Relaxed structures: HgZnSe2

A uniaxial stress strained HgZnSe2 along [1-100]. Positive strain is tensile. The atoms and the rest of the lattice relaxed, so that the only stress is the imposed one.

HgZnSe2 (P3m1), relaxed in PBEsol (Quantum ESPRESSO):
{"group": "P3m1", "cell": {"a": 4.143, "c": 20.597}, "sites": [["Hg", "1b", "1/3", "2/3", 0.8447], ["Hg", "1c", "2/3", "1/3", 0.332], ["Hg", "1c", "2/3", "1/3", 0.6653], ["Se", "1a", 0, 0, 0.1268], ["Se", "1a", 0, 0, 0.6131], ["Se", "1b", "1/3", "2/3", 0.28], ["Se", "1b", "1/3", "2/3", 0.9721], ["Se", "1c", "2/3", "1/3", 0.4595], ["Se", "1c", "2/3", "1/3", 0.7919], ["Zn", "1a", 0, 0, 0.0079], ["Zn", "1a", 0, 0, 0.4944], ["Zn", "1b", "1/3", "2/3", 0.162]]}

HgZnSe2 (P3m1), -2.4% uniaxial strain along [1-100], relaxed in PBEsol (Quantum ESPRESSO):
{"group": "Cm", "cell": {"a": 7.004, "b": 4.19, "c": 20.689, "beta": 90.04}, "sites": [["Hg", "2a", 0.1717, 0.5, 0.3325], ["Hg", "2a", 0.1752, 0.5, 0.6659], ["Hg", "2a", 0.3282, 0, 0.8454], ["Se", "2a", 0.0147, 0, 0.6127], ["Se", "2a", 0.169, 0.5, 0.7916], ["Se", "2a", 0.1697, 0.5, 0.4592], ["Se", "2a", 0.3305, 0, 0.9719], ["Se", "2a", 0.3307, 0, 0.2795], ["Se", "2a", 0.4864, 0.5, 0.1264], ["Zn", "2a", 0.0069, 0, 0.4946], ["Zn", "2a", 0.3237, 0, 0.1622], ["Zn", "2a", 0.4934, 0.5, 0.0082]]}

HgZnSe2 (P3m1), -1.2% uniaxial strain along [1-100], relaxed in PBEsol (Quantum ESPRESSO):
{"group": "Cm", "cell": {"a": 7.09, "b": 4.167, "c": 20.643, "beta": 90.02}, "sites": [["Hg", "2a", 0.1691, 0.5, 0.3323], ["Hg", "2a", 0.1702, 0.5, 0.6656], ["Hg", "2a", 0.3307, 0, 0.8451], ["Se", "2a", 0.0066, 0, 0.6129], ["Se", "2a", 0.1679, 0.5, 0.7918], ["Se", "2a", 0.168, 0.5, 0.4593], ["Se", "2a", 0.332, 0, 0.2797], ["Se", "2a", 0.3323, 0, 0.972], ["Se", "2a", 0.4937, 0.5, 0.1266], ["Zn", "2a", 0.0032, 0, 0.4945], ["Zn", "2a", 0.329, 0, 0.1621], ["Zn", "2a", 0.4972, 0.5, 0.008]]}

HgZnSe2 (P3m1), +1.2% uniaxial strain along [1-100], relaxed in PBEsol (Quantum ESPRESSO):
{"group": "Cm", "cell": {"a": 7.262, "b": 4.118, "c": 20.545, "beta": 90.02}, "sites": [["Hg", "2a", 0.1639, 0.5, 0.8444], ["Hg", "2a", 0.3357, 0, 0.3318], ["Hg", "2a", 0.337, 0, 0.665], ["Se", "2a", 0.0065, 0, 0.6134], ["Se", "2a", 0.1655, 0.5, 0.2802], ["Se", "2a", 0.1656, 0.5, 0.9723], ["Se", "2a", 0.3342, 0, 0.7921], ["Se", "2a", 0.3348, 0, 0.4597], ["Se", "2a", 0.494, 0.5, 0.127], ["Zn", "2a", 0.0031, 0, 0.4943], ["Zn", "2a", 0.1624, 0.5, 0.162], ["Zn", "2a", 0.4973, 0.5, 0.0078]]}

HgZnSe2 (P3m1), +2.4% uniaxial strain along [1-100], relaxed in PBEsol (Quantum ESPRESSO):
{"group": "Cm", "cell": {"a": 7.348, "b": 4.097, "c": 20.484, "beta": 90.03}, "sites": [["Hg", "2a", 0.1622, 0.5, 0.844], ["Hg", "2a", 0.3379, 0, 0.3315], ["Hg", "2a", 0.3397, 0, 0.6647], ["Se", "2a", 0.012, 0, 0.6136], ["Se", "2a", 0.1645, 0.5, 0.2805], ["Se", "2a", 0.1647, 0.5, 0.9724], ["Se", "2a", 0.3355, 0, 0.7923], ["Se", "2a", 0.3356, 0, 0.4599], ["Se", "2a", 0.4888, 0.5, 0.1273], ["Zn", "2a", 0.0054, 0, 0.4942], ["Zn", "2a", 0.1586, 0.5, 0.1619], ["Zn", "2a", 0.4951, 0.5, 0.0077]]}

HgZnSe2 (P3m1), +2.4% uniaxial strain along [1-100], other dimensions held, relaxed in PBEsol (Quantum ESPRESSO):
{"group": "Cm", "cell": {"a": 7.348, "b": 4.143, "c": 20.598, "beta": 90.0}, "sites": [["Hg", "2a", 0.1635, 0.5, 0.1563], ["Hg", "2a", 0.3361, 0, 0.6686], ["Hg", "2a", 0.3378, 0, 0.3354], ["Se", "2a", 0.0082, 0, 0.3861], ["Se", "2a", 0.165, 0.5, 0.7193], ["Se", "2a", 0.1652, 0.5, 0.0279], ["Se", "2a", 0.3349, 0, 0.2077], ["Se", "2a", 0.3354, 0, 0.5402], ["Se", "2a", 0.4924, 0.5, 0.8728], ["Zn", "2a", 0.004, 0, 0.5055], ["Zn", "2a", 0.161, 0.5, 0.8379], ["Zn", "2a", 0.4966, 0.5, 0.9923]]}
